Computed properties of V2SeS (C2/m)

The starting structure is that of VSe (P6_3/mmc), with 1/2 of the Se replaced by S in one ordered arrangement.

Method
Structure relaxed by PBEsol in the program VASP. Relaxed separately: the machine-learned potential PET-MAD-S 1.6.

Computing times, on virtual CPUs of a shared server
Method | k-points | One run
PBEsol (VASP) | 11×7×11 | 3.6 min on 4 CPUs
PET-MAD-S 1.6 | n/a | under 1 s on 1 CPU
One run is the wall time to compute the 8-atom cell from scratch, at fixed geometry with those k-points, plus any analysis of its bands, orbitals and charges, which differs between methods.

A machine-learned potential finds that this structure, once disturbed, distorts and gains at least 12 meV per atom. The density of states is a broadened average over interpolated bands, and can be 20% or more from the value at the Fermi level itself. The formation energy's elemental references include the S8 molecule. The k-mesh alone can make changes of about 3% in the density of states, so its trend here is hardly resolved.

Structure
The crystal is monoclinic (C2/m). Its primitive cell in fractional coordinates:
a, b, c = 3.211, 5.699, 6.927 Å; α, β, γ = 113.82°, 103.4°, 90°
S 0.6179 0.9452 0.2358
S 0.3821 0.0548 0.7642
V 0 0 0
V 0.7556 0.8112 0.5111
V 0.5 0.5 0
V 0.2444 0.1888 0.4889
Se 0.1356 0.4669 0.2713
Se 0.8644 0.5331 0.7287

Properties
Property | Method and value
Formation energy (eV/atom) | PBEsol gives −0.827, PET-MAD-S 1.6 gives −0.837
Volume per atom (Å³) | PBEsol gives 14.02, PET-MAD-S 1.6 gives 14.52
Bulk modulus (GPa) | PET-MAD-S 1.6 gives 130
Density of states at E_F (states/eV per atom) | PBEsol gives 0.99

It has no band gap in PBEsol, and the states at the Fermi level are mainly V d.

Stability
At 0 K, PET-MAD-S 1.6 finds it unstable, with imaginary vibration at the zone centre (down to 144i cm⁻¹).